BaSb2O6 (P4/mmm)

BaSb2O6 was modelled from BaTa2O6 (P4/mmm) by replacing Ta by Sb.

The geometry is from r2SCAN (our DFT code, 500 eV cutoff) under symmetry constraints. Values from PBEsol (ABINIT) and the machine-learned potential MACE-MPA-0 follow a separate relaxation.

Computing times, on virtual CPUs of a shared Intel Xeon server
Method | k-points | One run
r2SCAN (our DFT code) | 8×8×4 | 1.7 min on 1 CPU
r2SCAN (VASP) | 8×8×4 | not given
PBEsol (ABINIT) | 8×8×4 | not given
LAK (VASP) | 8×8×4 | not given
TM (VASP) | 8×8×4 | not given
HSE06 (our DFT code) | 8×8×4 | 92 s on 4 CPUs
MACE-MPA-0 | n/a | under 1 s on 1 CPU
One run is the wall time to compute the 9-atom cell from scratch, at fixed geometry with those k-points, plus any analysis of its bands, orbitals and charges, which differs between methods.

The density of states is a broadened average over interpolated bands, and can be 20% or more from the value at the Fermi level itself.

The crystal is tetragonal (P4/mmm). Its primitive cell in POSCAR format:
BaSb2O6
1.0
3.9476 0 0
0 3.9476 0
0 0 8.0749
O Ba Sb
6 1 2
Direct
0.5 0.5 0
0.5 0.5 0.5
0 0.5 0.2384
0 0.5 0.7616
0.5 0 0.2384
0.5 0 0.7616
0 0 0
0.5 0.5 0.266
0.5 0.5 0.734

Formation energy (eV/atom): r2SCAN gives −1.849, PBEsol gives −1.684, MACE-MPA-0 gives −1.830
Volume per atom (Å³): r2SCAN gives 13.98, PBEsol gives 14.24, MACE-MPA-0 gives 14.71
Bulk modulus (GPa): MACE-MPA-0 gives 136
Density of states at E_F (states/eV per atom): r2SCAN gives 0.19, PBEsol gives 0.26

It has no band gap in r2SCAN, and the states at the Fermi level are mainly O p.

A sample of this composition has been made, with a cell that fits P-31m (quoted by Claes et al., 2026).

At 0 K, MACE-MPA-0 finds it unstable, with imaginary vibration in a supercell of 36 atoms (down to 64i cm⁻¹).